Relaxed structures: Li2YBiS4

In Li2YBiS4, every Y atom was replaced by Sc, In, La or Er. Each began in the structure of Li2YBiS4, and the atoms and the lattice relaxed within its symmetry.

Li2YBiS4 (C2/m), relaxed in vdW-DF (SIESTA):
{"group": "C2/m", "cell": {"a": 12.918, "b": 4.001, "c": 6.976, "beta": 100.14}, "sites": [["Bi", "2a", 0, 0, 0], ["Li", "4i", 0.2458, 0.5, 0.2503], ["S", "4i", 0.1255, 0, 0.3831], ["S", "4i", 0.1306, 0.5, 0.8647], ["Y", "2d", 0, 0.5, 0.5]]}

Li2ScBiS4 (C2/m), relaxed in vdW-DF (SIESTA):
{"group": "C2/m", "cell": {"a": 12.744, "b": 3.886, "c": 6.886, "beta": 99.47}, "sites": [["Bi", "2a", 0, 0, 0], ["Li", "4i", 0.2499, 0, 0.7348], ["S", "4i", 0.1203, 0, 0.3873], ["S", "4i", 0.1287, 0.5, 0.8463], ["Sc", "2d", 0, 0.5, 0.5]]}

Li2InBiS4 (C2/m), relaxed in vdW-DF (SIESTA):
{"group": "C2/m", "cell": {"a": 12.931, "b": 3.96, "c": 6.907, "beta": 100.03}, "sites": [["Bi", "2a", 0, 0, 0], ["In", "2d", 0, 0.5, 0.5], ["Li", "4i", 0.2473, 0, 0.7436], ["S", "4i", 0.1246, 0, 0.3876], ["S", "4i", 0.131, 0.5, 0.8602]]}

Li2LaBiS4 (C2/m), relaxed in vdW-DF (SIESTA):
{"group": "C2/m", "cell": {"a": 12.999, "b": 4.131, "c": 7.178, "beta": 99.98}, "sites": [["Bi", "2a", 0, 0, 0], ["La", "2d", 0, 0.5, 0.5], ["Li", "4i", 0.2394, 0.5, 0.2335], ["S", "4i", 0.1306, 0, 0.3704], ["S", "4i", 0.1313, 0.5, 0.8776]]}

Li2LaBiS4 (C2/m), held on the lattice of Li2YBiS4, relaxed in PBEsol (VASP):
{"group": "C2/m", "cell": {"a": 12.458, "b": 3.89, "c": 6.787, "beta": 100.36}, "sites": [["Bi", "2a", 0, 0, 0], ["La", "2d", 0, 0.5, 0.5], ["Li", "4i", 0.2439, 0.5, 0.2436], ["S", "4i", 0.1353, 0.5, 0.8815], ["S", "4i", 0.1361, 0, 0.3725]]}

Li2LaBiS4 (C2/m), held on the lattice of Li2YBiS4, relaxed in vdW-DF (SIESTA):
{"group": "C2/m", "cell": {"a": 12.917, "b": 4.001, "c": 6.976, "beta": 100.13}, "sites": [["Bi", "2a", 0, 0, 0], ["La", "2d", 0, 0.5, 0.5], ["Li", "4i", 0.2423, 0.5, 0.2407], ["S", "4i", 0.1348, 0.5, 0.8794], ["S", "4i", 0.1349, 0, 0.3736]]}
